Relaxed structures: Pb2CdSSe2

In Pb2CdSSe2, every Cd atom was replaced by Mg, Zn or Hg. Each began in the structure of Pb2CdSSe2, and the atoms and the lattice relaxed within its symmetry.

Pb2CdSSe2 (Imm2), relaxed in HSE06 (our DFT code):
{"group": "Imm2", "cell": {"a": 4.169, "b": 6.014, "c": 12.578}, "sites": [["Cd", "2a", 0, 0, 0.6745], ["Pb", "2a", 0, 0, 0.3336], ["Pb", "2a", 0, 0, 0.9941], ["S", "2b", 0, 0.5, 0.3155], ["Se", "2b", 0, 0.5, 0.0179], ["Se", "2b", 0, 0.5, 0.6644]]}

Pb2CdSSe2 (Imm2), relaxed in LDA (CP2K):
{"group": "Imm2", "cell": {"a": 4.097, "b": 5.859, "c": 12.255}, "sites": [["Cd", "2a", 0, 0, 0.6741], ["Pb", "2a", 0, 0, 0.3343], ["Pb", "2a", 0, 0, 0.9931], ["S", "2b", 0, 0.5, 0.3179], ["Se", "2b", 0, 0.5, 0.0164], ["Se", "2b", 0, 0.5, 0.6643]]}

Pb2MgSSe2 (Imm2), relaxed in LDA (CP2K):
{"group": "Imm2", "cell": {"a": 4.042, "b": 5.819, "c": 12.267}, "sites": [["Mg", "2a", 0, 0, 0.6746], ["Pb", "2a", 0, 0, 0.3351], ["Pb", "2a", 0, 0, 0.9926], ["S", "2b", 0, 0.5, 0.3127], ["Se", "2b", 0, 0.5, 0.0204], ["Se", "2b", 0, 0.5, 0.6646]]}

Pb2ZnSSe2 (Imm2), unstable to distortion according to a learned potential, relaxed in HSE06 (our DFT code):
{"group": "Imm2", "cell": {"a": 4.011, "b": 5.973, "c": 12.481}, "sites": [["Pb", "2a", 0, 0, 0.3351], ["Pb", "2a", 0, 0, 0.9943], ["S", "2b", 0, 0.5, 0.3022], ["Se", "2b", 0, 0.5, 0.0279], ["Se", "2b", 0, 0.5, 0.664], ["Zn", "2a", 0, 0, 0.6764]]}

Pb2ZnSSe2 (Imm2), unstable to distortion according to a learned potential, relaxed in LDA (CP2K):
{"group": "Imm2", "cell": {"a": 3.927, "b": 5.8, "c": 12.166}, "sites": [["Pb", "2a", 0, 0, 0.3372], ["Pb", "2a", 0, 0, 0.9923], ["S", "2b", 0, 0.5, 0.302], ["Se", "2b", 0, 0.5, 0.0277], ["Se", "2b", 0, 0.5, 0.6638], ["Zn", "2a", 0, 0, 0.677]]}

Pb2HgSSe2 (Imm2), unstable to distortion according to a learned potential, relaxed in PBEsol (our DFT code) (doubtful: two programs disagree under PBEsol):
{"group": "Imm2", "cell": {"a": 4.162, "b": 5.955, "c": 12.381}, "sites": [["Hg", "2a", 0, 0, 0.6742], ["Pb", "2a", 0, 0, 0.3342], ["Pb", "2a", 0, 0, 0.9917], ["S", "2b", 0, 0.5, 0.3198], ["Se", "2b", 0, 0.5, 0.0158], ["Se", "2b", 0, 0.5, 0.6642]]}

Pb2HgSSe2 (Imm2), unstable to distortion according to a learned potential, relaxed in HSE06 (our DFT code):
{"group": "Imm2", "cell": {"a": 4.191, "b": 6.056, "c": 12.511}, "sites": [["Hg", "2a", 0, 0, 0.6738], ["Pb", "2a", 0, 0, 0.3328], ["Pb", "2a", 0, 0, 0.9933], ["S", "2b", 0, 0.5, 0.3186], ["Se", "2b", 0, 0.5, 0.0169], ["Se", "2b", 0, 0.5, 0.6646]]}

Pb2HgSSe2 (Imm2), unstable to distortion according to a learned potential, relaxed in LDA (CP2K):
{"group": "Imm2", "cell": {"a": 4.127, "b": 5.846, "c": 12.222}, "sites": [["Hg", "2a", 0, 0, 0.6746], ["Pb", "2a", 0, 0, 0.3348], ["Pb", "2a", 0, 0, 0.9924], ["S", "2b", 0, 0.5, 0.3214], ["Se", "2b", 0, 0.5, 0.0128], ["Se", "2b", 0, 0.5, 0.664]]}

Pb2MgSSe2 (Imm2), held on the lattice of Pb2CdSSe2, relaxed in r2SCAN (our DFT code):
{"group": "Imm2", "cell": {"a": 4.17, "b": 6.016, "c": 12.591}, "sites": [["Mg", "2a", 0, 0, 0.6751], ["Pb", "2a", 0, 0, 0.3347], ["Pb", "2a", 0, 0, 0.9943], ["S", "2b", 0, 0.5, 0.3085], ["Se", "2b", 0, 0.5, 0.0227], ["Se", "2b", 0, 0.5, 0.6647]]}

Pb2MgSSe2 (Imm2), held on the lattice of Pb2CdSSe2, relaxed in PBEsol (our DFT code):
{"group": "Imm2", "cell": {"a": 4.131, "b": 5.946, "c": 12.413}, "sites": [["Mg", "2a", 0, 0, 0.6751], ["Pb", "2a", 0, 0, 0.3353], ["Pb", "2a", 0, 0, 0.9925], ["S", "2b", 0, 0.5, 0.3101], ["Se", "2b", 0, 0.5, 0.0224], ["Se", "2b", 0, 0.5, 0.6645]]}

Pb2MgSSe2 (Imm2), held on the lattice of Pb2CdSSe2, relaxed in HSE06 (our DFT code):
{"group": "Imm2", "cell": {"a": 4.169, "b": 6.016, "c": 12.571}, "sites": [["Mg", "2a", 0, 0, 0.6755], ["Pb", "2a", 0, 0, 0.3344], ["Pb", "2a", 0, 0, 0.9948], ["S", "2b", 0, 0.5, 0.3085], ["Se", "2b", 0, 0.5, 0.0223], ["Se", "2b", 0, 0.5, 0.6645]]}

Pb2MgSSe2 (Imm2), held on the lattice of Pb2CdSSe2, relaxed in LDA (CP2K):
{"group": "Imm2", "cell": {"a": 4.097, "b": 5.863, "c": 12.242}, "sites": [["Mg", "2a", 0, 0, 0.6748], ["Pb", "2a", 0, 0, 0.335], ["Pb", "2a", 0, 0, 0.9931], ["S", "2b", 0, 0.5, 0.3128], ["Se", "2b", 0, 0.5, 0.0198], ["Se", "2b", 0, 0.5, 0.6646]]}
